Relaxed structures: CrPS4

In a sheet of CrPS4, a fraction x of the P atoms was replaced by As. Every composition used one cell of 12 atoms with 2 of these sites, and the atoms and the in-plane lattice relaxed.

A sheet of CrPS4, spin-polarized, relaxed in r2SCAN (VASP):
12
Lattice="6.5437 0.0466 0 -2.5041 6.0458 0 0 0 16.6378" pbc="T T F"
S 3.388 2.37 6.464
S -1.285 5.144 6.464
S 0.105 2.191 7.145
P 4.916 3.387 7.286
S 1.91 5.38 7.449
Cr 0.013 0.019 8.319
Cr 2.07 3.122 8.319
S 4.212 3.853 9.189
P 1.206 5.847 9.352
S 1.978 0.95 9.493
S 5.238 0.818 10.174
S 0.864 4.043 10.174

A sheet of Cr2AsPS8, spin-polarized, relaxed in r2SCAN (VASP):
12
Lattice="6.6346 -0.0166 0 -2.5977 6.105 0 0 0 16.7146" pbc="T T F"
S 3.309 2.304 6.488
S -1.351 5.299 6.488
S 0.187 2.135 7.157
As 4.983 3.338 7.328
S 1.908 5.377 7.482
Cr 0.024 0.018 8.373
Cr 2.074 3.111 8.373
S 4.173 3.875 9.318
P 1.166 5.869 9.369
S 2.024 0.917 9.542
S 5.291 0.795 10.184
S 0.811 4.061 10.184

A sheet of Cr2AsPS8, spin-polarized, relaxed in PBEsol (VASP):
12
Lattice="6.5664 -0.0666 0 -2.6172 6.0226 0 0 0 16.7146" pbc="T T F"
S 3.229 2.196 6.54
S -1.347 5.264 6.54
S 0.225 2.061 7.143
As 4.936 3.225 7.373
S 1.871 5.258 7.453
Cr 0.029 0.025 8.374
Cr 2.024 3.034 8.374
S 4.069 3.8 9.345
P 1.088 5.777 9.325
S 1.96 0.911 9.548
S 5.248 0.79 10.135
S 0.734 3.952 10.135

A sheet of Cr2AsPS8, spin-polarized, relaxed in PBE (CP2K):
12
Lattice="6.6771 -0.017 0 -2.6146 6.1439 0 0 0 16.7146" pbc="T T F"
S 3.302 2.318 6.478
S -1.37 5.359 6.478
S 0.226 2.124 7.153
As 5.02 3.356 7.317
S 1.929 5.406 7.473
Cr 0.023 0.014 8.373
Cr 2.091 3.133 8.373
S 4.185 3.909 9.331
P 1.171 5.908 9.375
S 2.024 0.932 9.552
S 5.335 0.801 10.192
S 0.819 4.077 10.192

A sheet of CrAsS4, spin-polarized, not the ground state, relaxed in r2SCAN (VASP):
12
Lattice="6.7253 -0.0836 0 -2.6948 6.1624 0 0 0 16.7525" pbc="T T F"
S 3.348 2.253 6.543
S -1.389 5.336 6.543
S 0.142 2.162 7.156
As 5.021 3.303 7.38
S 1.947 5.341 7.407
Cr 0.02 0.03 8.376
Cr 2.058 3.104 8.376
S 4.162 3.872 9.346
As 1.088 5.91 9.373
S 1.936 0.973 9.597
S 5.455 0.797 10.21
S 0.772 3.961 10.21

A sheet of CrAsS4, spin-polarized, not the ground state, relaxed in PBEsol (VASP):
12
Lattice="6.6833 -0.1977 0 -2.7835 6.0793 0 0 0 16.7525" pbc="T T F"
S 3.259 2.078 6.633
S -1.418 5.301 6.633
S 0.17 2.07 7.125
S 1.898 5.158 7.362
As 4.98 3.115 7.47
Cr 0.027 0.041 8.376
Cr 1.983 2.991 8.376
As 0.931 5.8 9.283
S 4.012 3.756 9.39
S 1.841 0.962 9.628
S 5.435 0.757 10.119
S 0.645 3.811 10.119

A sheet of CrAsS4, spin-polarized, not the ground state, relaxed in PBE (CP2K):
12
Lattice="6.783 -0.1036 0 -2.7356 6.2077 0 0 0 16.7525" pbc="T T F"
S 3.343 2.251 6.54
S -1.421 5.4 6.54
S 0.171 2.152 7.143
As 5.061 3.304 7.38
S 1.971 5.352 7.39
Cr 0.02 0.03 8.376
Cr 2.067 3.117 8.376
S 4.163 3.899 9.363
As 1.074 5.948 9.373
S 1.916 0.995 9.609
S 5.527 0.793 10.212
S 0.772 3.955 10.212
